Relaxed structures: ZnPtF6

In ZnPtF6, every Zn atom was replaced by Ca or Cd. Each began in the structure of ZnPtF6, and the atoms and the lattice relaxed within its symmetry.

ZnPtF6 (R-3), relaxed in PBE (Quantum ESPRESSO):
{"group": "R-3", "cell": {"a": 5.145, "c": 13.879}, "sites": [["F", "18f", 0.01, 0.6425, 0.7487], ["Pt", "3a", 0, 0, 0], ["Zn", "3b", 0, 0, 0.5]]}

ZnPtF6 (R-3), relaxed in PW91 (VASP):
{"group": "R-3", "cell": {"a": 5.145, "c": 13.884}, "sites": [["F", "18f", 0.0093, 0.6426, 0.7489], ["Pt", "3a", 0, 0, 0], ["Zn", "3b", 0, 0, 0.5]]}

CaPtF6 (R-3), relaxed in PBE (Quantum ESPRESSO) (doubtful):
{"group": "R-3", "cell": {"a": 5.542, "c": 14.719}, "sites": [["Ca", "3b", 0, 0, 0.5], ["F", "18f", 0.0303, 0.3967, 0.7441], ["Pt", "3a", 0, 0, 0]]}

CaPtF6 (R-3), relaxed in PW91 (VASP):
{"group": "R-3", "cell": {"a": 5.507, "c": 14.76}, "sites": [["Ca", "3b", 0, 0, 0.5], ["F", "18f", 0.0271, 0.3027, 0.0776], ["Pt", "3a", 0, 0, 0]]}

CdPtF6 (R-3), relaxed in PBE (Quantum ESPRESSO):
{"group": "R-3", "cell": {"a": 5.329, "c": 14.68}, "sites": [["Cd", "3b", 0, 0, 0.5], ["F", "18f", 0.0034, 0.7019, 0.078], ["Pt", "3a", 0, 0, 0]]}

CdPtF6 (R-3), relaxed in PW91 (VASP):
{"group": "R-3", "cell": {"a": 5.31, "c": 14.697}, "sites": [["Cd", "3b", 0, 0, 0.5], ["F", "18f", 0.0009, 0.6991, 0.0782], ["Pt", "3a", 0, 0, 0]]}

CdPtF6 (R-3), held on the lattice of ZnPtF6, relaxed in PBE (Quantum ESPRESSO):
{"group": "R-3", "cell": {"a": 5.145, "c": 13.879}, "sites": [["Cd", "3b", 0, 0, 0.5], ["F", "18f", 0.0058, 0.6366, 0.5872], ["Pt", "3a", 0, 0, 0]]}

CdPtF6 (R-3), held on the lattice of ZnPtF6, relaxed in PW91 (VASP):
{"group": "R-3", "cell": {"a": 5.145, "c": 13.884}, "sites": [["Cd", "3b", 0, 0, 0.5], ["F", "18f", 0.0047, 0.3687, 0.5871], ["Pt", "3a", 0, 0, 0]]}
